Computed properties of Ni2Au (C2/m)

The starting structure is that of Ni (Fm-3m), with 1/3 of the Ni replaced by Au in one ordered arrangement.

Method
Structure relaxed by PBE in the program Quantum ESPRESSO. Relaxed separately: the machine-learned potential MACE-MPA-0.

Computing times, on virtual CPUs of a shared server
Method | k-points | One run
PBE (Quantum ESPRESSO) | 14×9×14 | 7.2 min on 16 CPUs
MACE-MPA-0 | n/a | under 1 s on 1 CPU
One run is the wall time to compute the 6-atom cell from scratch, at fixed geometry with those k-points, plus any analysis of its bands, orbitals and charges, which differs between methods.

The density of states is a broadened average over interpolated bands, and can be 20% or more from the value at the Fermi level itself. The spins were started parallel, and another order may lie lower.

Structure
The crystal is monoclinic (C2/m). Its primitive cell in POSCAR format:
Ni2Au
1.0
0 2.7338 0
-1.4732 0 4.2681
5.4091 -1.3669 4.3577
Ni Au
4 2
Direct
0.3438 0.5051 0.6876
0 0.5 0
0.5 0 0
0.6562 0.4949 0.3124
0.8379 0.0179 0.6757
0.1621 0.9821 0.3243

Properties
Property | Method and value
Formation energy (eV/atom) | PBE gives 0.152, MACE-MPA-0 gives 0.163
Spin moment per atom (μB) | PBE gives 0.38
Volume per atom (Å³) | PBE gives 13.44, MACE-MPA-0 gives 13.47
Bulk modulus (GPa) | MACE-MPA-0 gives 157
Density of states at E_F (states/eV per atom) | PBE gives 1.55

It has no band gap in PBE, and the states at the Fermi level are mainly Ni d.

Stability
At 0 K, MACE-MPA-0 finds no imaginary vibration in a supercell of 48 atoms. In PBE it is unstable against its elements.